Relaxed structures: CoZnO2

The Co and Zn atoms of CoZnO2 were arranged in different patterns on the sites that they share. All patterns used one cell of 12 atoms with 6 of these sites, and the atoms and the lattice relaxed.

CoZnO2 (P3m1), P3m1 order with 33% unlike pairs, spin-polarized, relaxed in PBEsol (GPAW):
{"group": "P3m1", "cell": {"a": 3.187, "c": 15.711}, "sites": [["Co", "1a", 0, 0, 0.171], ["Co", "1a", 0, 0, 0.8347], ["Co", "1c", "2/3", "1/3", 0.3312], ["O", "1a", 0, 0, 0.2942], ["O", "1a", 0, 0, 0.625], ["O", "1a", 0, 0, 0.9593], ["O", "1c", "2/3", "1/3", 0.1272], ["O", "1c", "2/3", "1/3", 0.4566], ["O", "1c", "2/3", "1/3", 0.7933], ["Zn", "1a", 0, 0, 0.4991], ["Zn", "1c", "2/3", "1/3", 0.0018], ["Zn", "1c", "2/3", "1/3", 0.6673]]}

CoZnO2 (P3m1), P3m1 order with 50% unlike pairs, spin-polarized, relaxed in PBEsol (GPAW):
{"group": "P3m1", "cell": {"a": 3.19, "c": 5.244}, "sites": [["Co", "1a", 0, 0, 0.4926], ["O", "1a", 0, 0, 0.1186], ["O", "1b", "1/3", "2/3", 0.6157], ["Zn", "1b", "1/3", "2/3", 0.9925]]}

CoZnO2 (P3m1), P3m1 order with 50% unlike pairs, spin-polarized, relaxed in PBE (CP2K):
{"group": "P3m1", "cell": {"a": 3.265, "c": 5.322}, "sites": [["Co", "1a", 0, 0, 0.5071], ["O", "1a", 0, 0, 0.8811], ["O", "1c", "2/3", "1/3", 0.3848], ["Zn", "1c", "2/3", "1/3", 0.0075]]}

CoZnO2 (P3m1), P3m1 order with 17% unlike pairs, spin-polarized, relaxed in PBEsol (GPAW):
{"group": "P3m1", "cell": {"a": 3.187, "c": 15.652}, "sites": [["Co", "1a", 0, 0, 0.1697], ["Co", "1c", "2/3", "1/3", 0.0079], ["Co", "1c", "2/3", "1/3", 0.3311], ["O", "1a", 0, 0, 0.2942], ["O", "1a", 0, 0, 0.6257], ["O", "1a", 0, 0, 0.9637], ["O", "1c", "2/3", "1/3", 0.1307], ["O", "1c", "2/3", "1/3", 0.4566], ["O", "1c", "2/3", "1/3", 0.7948], ["Zn", "1a", 0, 0, 0.4999], ["Zn", "1a", 0, 0, 0.8375], ["Zn", "1c", "2/3", "1/3", 0.6687]]}

CoZnO2 (P3m1), P3m1 order with 17% unlike pairs, spin-polarized, relaxed in PBE (CP2K):
{"group": "P3m1", "cell": {"a": 3.27, "c": 15.867}, "sites": [["Co", "1a", 0, 0, 0.1692], ["Co", "1c", "2/3", "1/3", 0.0056], ["Co", "1c", "2/3", "1/3", 0.3322], ["O", "1a", 0, 0, 0.2941], ["O", "1a", 0, 0, 0.6268], ["O", "1a", 0, 0, 0.9642], ["O", "1c", "2/3", "1/3", 0.1298], ["O", "1c", "2/3", "1/3", 0.4581], ["O", "1c", "2/3", "1/3", 0.7955], ["Zn", "1a", 0, 0, 0.4999], ["Zn", "1a", 0, 0, 0.8369], ["Zn", "1c", "2/3", "1/3", 0.6684]]}
